Relaxed structures from a DFT study of interstitial Ni in C (Fd-3m); neutral

They can include metastable forms, forms that only their symmetry keeps from distorting, and reference structures, such as a clean host or a free molecule. Many lattices were held, and may come from another functional.

A supercell with the defect (64 C and 1 Ni atoms), relaxed in r2SCAN:
65
Lattice="0 0 7.1222 0 -7.1222 0 7.1222 0 0" pbc="T T T"
C 3.998 -6.673 0.433
C 5.793 -4.903 0.439
C 4.02 -3.113 0.442
C 2.278 -4.864 0.482
C 0.458 -3.092 0.484
C 5.75 -1.388 0.478
C 2.245 -1.336 0.451
C 0.378 -6.887 0.683
C 3.125 -5.783 1.342
C 4.902 -4.012 1.33
C 3.126 -2.229 1.336
C 4.881 -0.45 1.334
C 6.652 -5.837 1.41
C 1.34 -4.008 1.351
C 6.675 -2.248 1.373
C 1.387 -0.483 1.395
C 2.236 -6.68 2.238
C 0.442 -4.909 2.234
C 4.004 -4.9 2.212
C 2.227 -3.114 2.234
C 5.79 -3.129 2.229
C 3.998 -1.337 2.228
C 5.748 -6.69 2.25
C 0.449 -1.37 2.255
C 1.326 -5.792 3.115
C 4.859 -5.785 3.093
C 3.12 -4.006 3.107
C 6.674 -3.999 3.108
C 1.333 -2.227 3.13
C 4.896 -2.235 3.112
C 6.667 -0.481 3.105
C 3.102 -0.442 3.114
C 0.403 -6.702 3.961
C 3.977 -6.681 3.971
C 2.227 -4.891 3.987
C 5.754 -4.859 3.954
C 0.448 -3.104 3.997
C 4.004 -3.108 4.005
C 5.781 -1.355 4.006
C 2.215 -1.325 4.017
C 6.494 -5.865 4.684
C 1.373 -3.946 4.845
C 3.127 -5.776 4.861
C 4.898 -3.991 4.892
C 3.118 -2.211 4.9
C 6.682 -2.227 4.906
C 4.837 -0.496 4.859
C 1.317 -0.427 4.915
C 5.549 -6.609 5.577
C 2.271 -6.635 5.762
C 3.982 -4.858 5.774
C 2.261 -3.086 5.783
C 5.799 -3.108 5.791
C 0.47 -1.38 5.829
C 3.994 -1.345 5.784
C 0.655 -4.659 5.854
Ni 7.008 -6.117 6.347
C 4.822 -5.761 6.626
C 1.549 -5.604 6.599
C 3.139 -3.969 6.679
C 6.728 -3.931 6.703
C 1.372 -2.237 6.688
C 4.89 -2.234 6.681
C 3.117 -0.436 6.672
C 6.756 -0.658 6.86

A supercell with the defect (216 C and 1 Ni atoms), relaxed in r2SCAN:
217
Lattice="0 0 10.6834 0 -10.6834 0 10.6834 0 0" pbc="T T T"
C 7.554 -10.242 0.431
C 5.787 -8.451 0.443
C 9.356 -8.465 0.438
C 4.03 -6.656 0.448
C 7.57 -6.676 0.441
C 5.793 -4.894 0.446
C 4.015 -3.117 0.45
C 7.556 -3.13 0.448
C 5.783 -1.338 0.445
C 4.015 -10.232 0.451
C 2.291 -8.42 0.491
C 0.459 -6.635 0.48
C 2.239 -4.889 0.452
C 9.351 -4.897 0.452
C 0.451 -3.133 0.461
C 9.302 -1.401 0.483
C 2.245 -1.344 0.457
C 0.375 -10.453 0.689
C 6.674 -9.348 1.331
C 4.905 -7.561 1.339
C 8.46 -7.57 1.333
C 3.124 -5.782 1.341
C 6.681 -5.787 1.336
C 1.342 -4.011 1.348
C 4.901 -4.007 1.339
C 8.454 -4.015 1.342
C 3.129 -2.23 1.342
C 6.67 -2.231 1.337
C 8.441 -0.455 1.342
C 4.899 -0.445 1.338
C 10.213 -9.4 1.415
C 3.141 -9.342 1.36
C 1.346 -7.561 1.353
C 10.246 -5.772 1.356
C 10.231 -2.269 1.374
C 1.392 -0.487 1.407
C 5.786 -10.238 2.225
C 0.449 -8.472 2.239
C 4.02 -8.455 2.238
C 7.566 -8.462 2.223
C 2.231 -6.674 2.238
C 5.792 -6.676 2.226
C 9.352 -6.68 2.227
C 0.448 -4.894 2.243
C 4.011 -4.895 2.23
C 7.568 -4.902 2.227
C 2.231 -3.12 2.235
C 5.786 -3.119 2.229
C 9.346 -3.14 2.247
C 4.013 -1.337 2.232
C 7.555 -1.341 2.229
C 9.313 -10.253 2.268
C 2.253 -10.244 2.254
C 0.454 -1.376 2.272
C 1.342 -9.355 3.128
C 8.437 -9.355 3.131
C 4.9 -9.346 3.12
C 3.121 -7.566 3.123
C 6.677 -7.568 3.112
C 10.238 -7.572 3.119
C 1.339 -5.786 3.125
C 4.9 -5.786 3.117
C 8.458 -5.791 3.116
C 3.119 -4.007 3.121
C 6.677 -4.009 3.117
C 10.238 -4.017 3.132
C 1.338 -2.247 3.142
C 4.897 -2.228 3.12
C 8.452 -2.234 3.121
C 10.232 -0.463 3.138
C 3.129 -0.448 3.133
C 6.668 -0.449 3.117
C 0.443 -10.245 4.013
C 4.009 -10.24 4.012
C 7.551 -10.242 4.009
C 2.228 -8.458 4.01
C 5.785 -8.457 4.001
C 9.341 -8.46 4.006
C 0.445 -6.678 4.007
C 4.009 -6.674 4.007
C 7.566 -6.678 4.001
C 2.228 -4.895 4.012
C 5.787 -4.897 4.006
C 9.347 -4.902 4.009
C 0.445 -3.13 4.019
C 4.006 -3.116 4.01
C 7.563 -3.12 4.008
C 2.229 -1.341 4.017
C 5.782 -1.338 4.008
C 9.341 -1.348 4.014
C 10.231 -9.35 4.893
C 3.115 -9.347 4.897
C 6.661 -9.348 4.886
C 1.335 -7.565 4.895
C 4.897 -7.564 4.892
C 8.452 -7.564 4.888
C 3.118 -5.783 4.896
C 6.676 -5.786 4.894
C 10.236 -5.783 4.893
C 1.335 -4.007 4.903
C 4.896 -4.006 4.897
C 8.455 -4.011 4.896
C 3.115 -2.226 4.903
C 6.672 -2.229 4.896
C 10.234 -2.241 4.897
C 1.332 -0.451 4.9
C 8.445 -0.452 4.892
C 4.89 -0.445 4.896
C 2.22 -10.237 5.787
C 5.774 -10.238 5.773
C 9.332 -10.245 5.77
C 0.438 -8.452 5.779
C 4.007 -8.453 5.778
C 7.547 -8.455 5.763
C 2.227 -6.671 5.78
C 5.786 -6.673 5.783
C 9.345 -6.665 5.773
C 0.447 -4.891 5.784
C 4.006 -4.893 5.787
C 7.564 -4.896 5.784
C 2.225 -3.114 5.793
C 5.783 -3.116 5.787
C 9.344 -3.125 5.786
C 0.437 -1.353 5.776
C 4.001 -1.335 5.789
C 7.558 -1.341 5.783
C 8.419 -9.341 6.634
C 10.226 -0.476 6.643
C 1.322 -9.345 6.669
C 4.896 -9.344 6.662
C 3.12 -7.561 6.664
C 6.673 -7.562 6.669
C 10.232 -7.543 6.652
C 1.338 -5.77 6.664
C 4.897 -5.782 6.674
C 8.456 -5.78 6.672
C 3.116 -4 6.678
C 6.673 -4.007 6.675
C 10.237 -4.006 6.678
C 1.33 -2.224 6.682
C 4.89 -2.225 6.677
C 8.451 -2.239 6.673
C 3.111 -0.44 6.679
C 6.651 -0.448 6.656
C 0.399 -10.262 7.51
C 4.017 -10.23 7.55
C 7.521 -10.247 7.527
C 2.234 -8.446 7.548
C 9.31 -8.412 7.502
C 0.451 -6.649 7.541
C 5.779 -8.451 7.555
C 4.01 -6.668 7.562
C 7.564 -6.665 7.562
C 2.231 -4.886 7.565
C 5.786 -4.891 7.565
C 9.348 -4.893 7.566
C 0.444 -3.116 7.573
C 4.004 -3.11 7.568
C 7.561 -3.123 7.566
C 9.337 -1.355 7.559
C 2.218 -1.328 7.575
C 5.776 -1.338 7.562
C 10.043 -9.427 8.232
C 3.15 -9.335 8.427
C 6.655 -9.341 8.44
C 8.452 -7.55 8.448
C 1.378 -7.496 8.401
C 8.386 -0.502 8.416
C 4.901 -7.555 8.451
C 3.137 -5.761 8.455
C 6.676 -5.778 8.454
C 10.245 -5.775 8.451
C 1.341 -4.003 8.461
C 4.897 -4 8.458
C 8.456 -4.008 8.458
C 3.115 -2.221 8.463
C 6.661 -2.239 8.456
C 10.235 -2.234 8.472
C 1.319 -0.429 8.474
C 4.893 -0.442 8.452
C 9.104 -10.168 9.133
C 2.283 -10.193 9.324
C 5.78 -10.236 9.341
C 4.024 -8.442 9.342
C 7.525 -8.423 9.334
C 5.784 -6.66 9.345
C 9.362 -6.664 9.345
C 2.266 -6.631 9.34
C 4.021 -4.884 9.348
C 7.568 -4.896 9.348
C 5.781 -3.119 9.347
C 7.539 -1.362 9.343
C 4.006 -1.33 9.349
C 0.66 -8.214 9.419
C 0.452 -4.89 9.35
C 2.244 -3.127 9.356
C 9.342 -3.124 9.355
C 0.469 -1.393 9.394
Ni 10.597 -9.707 9.88
C 4.9 -9.341 10.236
C 8.378 -9.323 10.187
C 1.561 -9.153 10.16
C 3.159 -7.529 10.246
C 6.662 -7.547 10.231
C 1.353 -5.765 10.245
C 4.907 -5.771 10.238
C 8.462 -5.784 10.239
C 3.131 -4.006 10.242
C 6.674 -4.01 10.24
C 10.24 -4.01 10.245
C 8.433 -2.251 10.244
C 4.896 -2.225 10.239
C 6.665 -0.452 10.232
C 3.125 -0.431 10.241
C 10.29 -7.488 10.263
C 1.367 -2.26 10.251
C 10.317 -0.671 10.434

A supercell with the defect (64 C and 1 Ni atoms), relaxed in HSE06 with r2SCAN's correction to the forces for the k-mesh:
65
Lattice="0 0 7.0868 0 -7.0868 0 7.0868 0 0" pbc="T T T"
C 3.98 -6.639 0.432
C 5.766 -4.881 0.435
C 3.999 -3.098 0.441
C 2.234 -1.329 0.45
C 2.269 -4.836 0.487
C 0.455 -3.077 0.482
C 5.714 -1.383 0.48
C 0.373 -6.852 0.678
C 3.108 -5.753 1.34
C 1.331 -3.985 1.348
C 4.877 -3.992 1.324
C 3.108 -2.217 1.332
C 4.853 -0.446 1.331
C 6.616 -5.805 1.4
C 6.639 -2.235 1.368
C 1.379 -0.48 1.392
C 5.719 -6.656 2.239
C 2.224 -6.646 2.228
C 0.438 -4.884 2.222
C 3.984 -4.875 2.202
C 2.215 -3.097 2.225
C 5.76 -3.114 2.218
C 0.447 -1.363 2.243
C 3.977 -1.33 2.219
C 1.317 -5.761 3.101
C 4.834 -5.753 3.081
C 3.103 -3.984 3.094
C 6.639 -3.976 3.093
C 1.324 -2.214 3.117
C 4.869 -2.222 3.099
C 6.631 -0.477 3.089
C 3.084 -0.438 3.102
C 0.399 -6.668 3.939
C 5.722 -4.829 3.932
C 3.959 -6.648 3.953
C 2.215 -4.866 3.968
C 0.445 -3.088 3.977
C 3.982 -3.091 3.986
C 2.203 -1.317 3.998
C 5.752 -1.348 3.986
C 6.451 -5.832 4.657
C 3.112 -5.745 4.839
C 1.366 -3.924 4.822
C 4.81 -0.493 4.836
C 4.87 -3.967 4.87
C 3.099 -2.198 4.877
C 6.647 -2.215 4.885
C 1.308 -0.423 4.893
C 5.524 -6.574 5.55
C 2.263 -6.6 5.734
C 3.963 -4.834 5.746
C 0.651 -4.638 5.829
C 2.249 -3.073 5.755
C 5.769 -3.094 5.763
C 0.467 -1.377 5.802
C 3.973 -1.339 5.757
Ni 7.008 -6.122 6.28
C 4.802 -5.73 6.598
C 1.545 -5.565 6.57
C 3.121 -3.948 6.65
C 4.862 -2.222 6.65
C 3.1 -0.431 6.642
C 6.691 -3.916 6.673
C 1.363 -2.227 6.657
C 6.718 -0.659 6.837

A supercell with the defect (64 C and 1 Ni atoms), relaxed in PBEsol with r2SCAN's correction to the forces for the k-mesh:
65
Lattice="0 0 7.1099 0 -7.1099 0 7.1099 0 0" pbc="T T T"
C 3.991 -6.664 0.434
C 5.779 -4.89 0.443
C 4.012 -3.109 0.442
C 2.243 -1.337 0.45
C 2.274 -4.857 0.481
C 0.458 -3.085 0.482
C 5.741 -1.385 0.476
C 0.384 -6.873 0.684
C 3.118 -5.773 1.342
C 1.337 -4 1.349
C 4.891 -4.002 1.331
C 3.119 -2.226 1.335
C 4.872 -0.448 1.333
C 6.641 -5.823 1.414
C 6.663 -2.241 1.37
C 1.388 -0.484 1.396
C 2.235 -6.668 2.235
C 5.74 -6.68 2.248
C 0.442 -4.899 2.231
C 3.997 -4.891 2.21
C 2.224 -3.109 2.229
C 5.78 -3.123 2.224
C 3.993 -1.336 2.224
C 0.45 -1.367 2.25
C 1.325 -5.781 3.111
C 4.851 -5.774 3.093
C 3.115 -3.998 3.102
C 6.662 -3.991 3.104
C 1.33 -2.222 3.125
C 4.887 -2.231 3.107
C 6.655 -0.478 3.102
C 3.097 -0.442 3.111
C 5.746 -4.853 3.948
C 0.409 -6.69 3.958
C 3.971 -6.671 3.966
C 2.225 -4.884 3.979
C 0.447 -3.098 3.987
C 3.998 -3.104 3.997
C 5.772 -1.354 3.997
C 2.212 -1.324 4.01
C 6.495 -5.852 4.683
C 1.373 -3.937 4.834
C 4.826 -0.499 4.849
C 3.119 -5.766 4.855
C 4.889 -3.984 4.885
C 3.111 -2.208 4.892
C 6.67 -2.222 4.896
C 1.314 -0.426 4.907
C 5.538 -6.606 5.571
C 2.264 -6.63 5.753
C 3.974 -4.851 5.763
C 0.651 -4.649 5.837
C 2.256 -3.083 5.772
C 5.788 -3.102 5.78
C 0.468 -1.375 5.813
C 3.987 -1.346 5.775
Ni 6.96 -6.071 6.372
C 4.808 -5.752 6.62
C 1.539 -5.606 6.591
C 3.129 -3.963 6.669
C 6.712 -3.919 6.691
C 1.367 -2.231 6.677
C 4.879 -2.23 6.67
C 3.11 -0.437 6.662
C 6.74 -0.65 6.837
